Relaxed structures: ZrTeS4

Sheets with different numbers of (100) layers were taken from layered ZrTeS4, stacked as in the bulk. Indices refer to the conventional cell of the ordered crystal (C2/m). Each sheet stands free in vacuum, and its atoms and in-plane lattice relaxed.

ZrTeS4 (C2/m), relaxed in rVV10 (our DFT code):
{"group": "C2/m", "cell": {"a": 13.302, "b": 3.777, "c": 6.659, "beta": 119.62}, "sites": [["S", "4i", 0.125, 0.5, 0.2841], ["S", "4i", 0.1305, 0, 0.8086], ["Te", "2d", 0, 0.5, 0.5], ["Zr", "2a", 0, 0, 0]]}

ZrTeS4 (C2/m), relaxed in r2SCAN+D3(BJ) (our DFT code):
{"group": "C2/m", "cell": {"a": 13.329, "b": 3.723, "c": 6.563, "beta": 119.0}, "sites": [["S", "4i", 0.1222, 0.5, 0.2838], ["S", "4i", 0.1268, 0, 0.8022], ["Te", "2d", 0, 0.5, 0.5], ["Zr", "2a", 0, 0, 0]]}

A sheet of ZrTeS4 (C2/m), 1 layer, relaxed in HSE06+D3 (VASP):
6
Lattice="6.5328 0 0 0 3.7104 0 0 0 16.0169" pbc="T T F"
S 2.115 0 6.546
S 5.46 1.855 6.585
Zr 0 0 8.008
Te 3.266 1.855 8.008
S 1.073 1.855 9.431
S 4.418 0 9.47

A sheet of ZrTeS4 (C2/m), 1 layer, relaxed in rVV10 (our DFT code):
6
Lattice="6.6455 0 0 0 3.7743 0 0 0 16.0169" pbc="T T F"
S 2.13 0 6.505
S 5.577 1.887 6.56
Zr 0 0 8.008
Te 3.323 1.887 8.008
S 4.516 0 9.512
S 1.068 1.887 9.457

A sheet of ZrTeS4 (C2/m), 1 layer, relaxed in r2SCAN+D3(BJ) (our DFT code):
6
Lattice="6.5647 0 0 0 3.7276 0 0 0 16.0169" pbc="T T F"
S 2.118 0 6.532
S 5.493 1.864 6.58
Zr 0 0 8.008
Te 3.282 1.864 8.008
S 1.072 1.864 9.437
S 4.447 0 9.485

A sheet of ZrTeS4 (C2/m), 2 layers, relaxed in HSE06+D3 (VASP):
12
Lattice="6.5308 0 0 0 3.7085 0 0 0 21.7984" pbc="T T F"
S 2.112 0 6.421
S 5.454 1.854 6.461
Zr 6.528 0 7.889
Te 3.263 1.854 7.879
S 4.413 0 9.344
S 1.068 1.854 9.304
S 2.239 0 12.495
S 5.425 1.854 12.454
Te 0.044 0 13.919
Zr 3.31 1.854 13.909
S 4.384 0 15.338
S 1.195 1.854 15.378

A sheet of ZrTeS4 (C2/m), 2 layers, relaxed in rVV10 (our DFT code):
12
Lattice="6.6508 0 0 0 3.7747 0 0 0 21.7984" pbc="T T F"
S 2.133 0 6.491
S 5.581 1.887 6.547
Zr 0.003 0 7.996
Te 3.326 1.887 7.994
S 1.067 1.887 9.442
S 4.523 0 9.504
S 5.496 1.887 12.295
S 2.3 0 12.356
Te 0.041 0 13.805
Zr 3.365 1.887 13.803
S 4.438 0 15.251
S 1.235 1.887 15.307

A sheet of ZrTeS4 (C2/m), 2 layers, relaxed in r2SCAN+D3(BJ) (our DFT code):
12
Lattice="6.5639 0 0 0 3.7248 0 0 0 21.7984" pbc="T T F"
S 2.115 0 6.498
S 5.488 1.862 6.547
Zr 6.562 0 7.982
Te 3.28 1.862 7.97
S 1.069 1.862 9.402
S 4.444 0 9.453
S 5.444 1.862 12.346
S 2.255 0 12.397
Te 0.043 0 13.829
Zr 3.326 1.862 13.817
S 4.4 0 15.251
S 1.208 1.862 15.301

A sheet of ZrTeS4 (C2/m), 3 layers, relaxed in HSE06+D3 (VASP):
18
Lattice="6.5307 0 0 0 3.7079 0 0 0 27.5799" pbc="T T F"
S 2.109 0 6.297
S 5.451 1.854 6.336
Zr 6.525 0 7.764
Te 3.261 1.854 7.756
S 4.411 0 9.221
S 1.066 1.854 9.18
S 5.422 1.854 12.329
S 2.234 0 12.371
Te 0.042 0 13.79
Zr 3.307 1.854 13.79
S 4.38 0 15.209
S 1.192 1.854 15.251
S 2.203 0 18.359
S 5.548 1.854 18.4
Zr 0.089 0 19.816
Te 3.353 1.854 19.824
S 1.163 1.854 21.243
S 4.505 0 21.283

A sheet of ZrTeS4 (C2/m), 3 layers, relaxed in rVV10 (our DFT code):
18
Lattice="6.654 0 0 0 3.7753 0 0 0 27.5799" pbc="T T F"
S 2.132 0 6.495
S 5.581 1.888 6.551
Zr 0.001 0 7.999
Te 3.326 1.888 7.997
S 1.067 1.888 9.444
S 4.524 0 9.507
S 2.3 0 12.344
S 5.5 1.888 12.281
Te 0.042 0 13.79
Zr 3.369 1.888 13.79
S 4.439 0 15.236
S 1.239 1.888 15.299
S 2.215 0 18.073
S 5.672 1.888 18.135
Zr 0.084 0 19.581
Te 3.413 1.888 19.583
S 1.157 1.888 21.029
S 4.607 0 21.085

A sheet of ZrTeS4 (C2/m), 3 layers, relaxed in r2SCAN+D3(BJ) (our DFT code):
18
Lattice="6.5637 0 0 0 3.7242 0 0 0 27.5799" pbc="T T F"
S 2.114 0 6.475
S 5.486 1.862 6.524
Te 3.28 1.862 7.947
Zr 6.561 0 7.96
S 4.442 0 9.43
S 1.068 1.862 9.379
S 5.442 1.862 12.312
S 2.251 0 12.365
Te 0.042 0 13.79
Zr 3.324 1.862 13.79
S 4.397 0 15.215
S 1.206 1.862 15.268
S 2.205 0 18.15
S 5.579 1.862 18.201
Zr 0.087 0 19.62
Te 3.367 1.862 19.633
S 4.533 0 21.105
S 1.161 1.862 21.055

A sheet of ZrTeS4 (C2/m), 5 layers, relaxed in HSE06+D3 (VASP):
30
Lattice="6.5307 0 0 0 3.7075 0 0 0 39.143" pbc="T T F"
S 2.108 0 6.067
S 5.449 1.854 6.107
Zr 6.524 0 7.535
Te 3.259 1.854 7.527
S 4.41 0 8.992
S 1.064 1.854 8.951
S 2.226 0 12.142
S 5.415 1.854 12.1
Te 0.035 0 13.562
Zr 3.3 1.854 13.561
S 4.373 0 14.98
S 1.186 1.854 15.023
S 2.198 0 18.11
S 5.541 1.854 18.152
Zr 0.083 0 19.572
Te 3.349 1.854 19.572
S 4.499 0 21.033
S 1.157 1.854 20.991
S 5.511 1.854 24.12
S 2.325 0 24.163
Te 0.132 0 25.581
Zr 3.397 1.854 25.583
S 4.471 0 27.001
S 1.282 1.854 27.043
S 2.287 0 30.151
S 5.633 1.854 30.193
Zr 0.173 0 31.608
Te 3.438 1.854 31.616
S 1.248 1.854 33.036
S 4.589 0 33.076

A sheet of ZrTeS4 (C2/m), 5 layers, relaxed in rVV10 (our DFT code):
30
Lattice="6.6575 0 0 0 3.7762 0 0 0 39.143" pbc="T T F"
S 2.133 0 6.521
S 5.584 1.888 6.577
Zr 0.001 0 8.023
Te 3.327 1.888 8.023
S 4.526 0 9.531
S 1.067 1.888 9.469
S 5.502 1.888 12.297
S 2.299 0 12.36
Te 0.041 0 13.806
Zr 3.37 1.888 13.805
S 4.44 0 15.25
S 1.238 1.888 15.314
S 2.217 0 18.063
S 5.672 1.888 18.127
Zr 0.085 0 19.572
Te 3.414 1.888 19.572
S 1.155 1.888 21.016
S 4.61 0 21.08
S 5.589 1.888 23.829
S 2.388 0 23.893
Te 0.129 0 25.337
Zr 3.457 1.888 25.338
S 4.528 0 26.783
S 1.325 1.888 26.846
S 2.301 0 29.612
S 5.76 1.888 29.674
Zr 0.169 0 31.12
Te 3.5 1.888 31.12
S 4.695 0 32.622
S 1.244 1.888 32.566

A sheet of ZrTeS4 (C2/m), 5 layers, relaxed in r2SCAN+D3(BJ) (our DFT code):
30
Lattice="6.5669 0 0 0 3.7238 0 0 0 39.143" pbc="T T F"
S 2.115 0 6.501
S 5.487 1.862 6.549
Zr 6.563 0 7.982
Te 3.28 1.862 7.973
S 1.067 1.862 9.402
S 4.444 0 9.454
S 5.442 1.862 12.308
S 2.25 0 12.362
Te 0.04 0 13.784
Zr 3.323 1.862 13.786
S 4.398 0 15.208
S 1.204 1.862 15.262
S 2.203 0 18.095
S 5.576 1.862 18.149
Zr 0.084 0 19.572
Te 3.367 1.862 19.572
S 4.531 0 21.048
S 1.158 1.862 20.994
S 2.336 0 23.935
S 5.531 1.862 23.882
Te 0.128 0 25.359
Zr 3.411 1.862 25.357
S 4.485 0 26.781
S 1.293 1.862 26.835
S 2.29 0 29.689
S 5.667 1.862 29.741
Zr 0.171 0 31.161
Te 3.455 1.862 31.17
S 4.62 0 32.643
S 1.247 1.862 32.594
